Trigonal CrMo5CN5 from first principles

CrMo5CN5 was modelled from WMo5CN5 (P3m1; itself made from MoN by substitution) by replacing W by Cr.

Method
Our DFT code relaxed the cell in PBEsol, with our DFT code's soft PAW datasets, plane waves to 420 eV, Gaussian smearing of 0.1 eV. A copy was also relaxed with the machine-learned potential PET-OMat-S and r2SCAN (our DFT code).

Computing times, on virtual CPUs of a shared Intel Xeon (Granite Rapids) server
Method | k-points | One run
PBEsol (our DFT code) | 12×12×2 | 83 s on 1 CPU
r2SCAN (our DFT code) | 12×12×2 | 43 s on 1 CPU
PET-OMat-S | n/a | under 1 s on 1 CPU
One run is the wall time to compute the 12-atom cell from scratch, at fixed geometry with those k-points, plus any analysis of its bands, orbitals and charges, which differs between methods.

A machine-learned potential finds that this structure, once disturbed, distorts and gains at least 7 meV per atom. The density of states is a broadened average over interpolated bands, and can be 20% or more from the value at the Fermi level itself. The properties listed below are for a state with no moment on Cr. The formation energy's elemental references include diamond-cubic C.

Properties
Formation energy (eV/atom): PBEsol gives −0.516, PET-OMat-S gives −0.418, r2SCAN gives −0.405
Volume per atom (Å³): PBEsol gives 9.56, PET-OMat-S gives 9.89, r2SCAN gives 9.73
Bulk modulus (GPa): PET-OMat-S gives 317
Density of states within 0.4 eV of E_F (states/eV per atom): PBEsol gives 0.52, r2SCAN gives 0.52

It has no band gap in PBEsol, and the states at the Fermi level are mainly Mo d and Cr d. Local-orbital PBEsol in the program SIESTA disagrees on the formation energy, giving −0.719 eV/atom.

Stability
At 0 K, PET-OMat-S finds it unstable, with imaginary vibration in a supercell of 48 atoms (down to 126i cm⁻¹).

Structure
The crystal is trigonal (P3m1). Its primitive cell in extended XYZ format, in Å:
12
Lattice="2.8217 0 0 -1.4109 2.4437 0 0 0 16.633" pbc="T T T"
C 0 1.629 4.248
N 1.411 0.815 1.394
N 1.411 0.815 7.106
N 0 1.629 9.553
N 1.411 0.815 12.381
N 0 1.629 15.208
Mo 0 0 16.624
Mo 0 0 2.836
Mo 0 0 5.665
Mo 0 0 10.968
Mo 0 0 13.797
Cr 0 0 8.335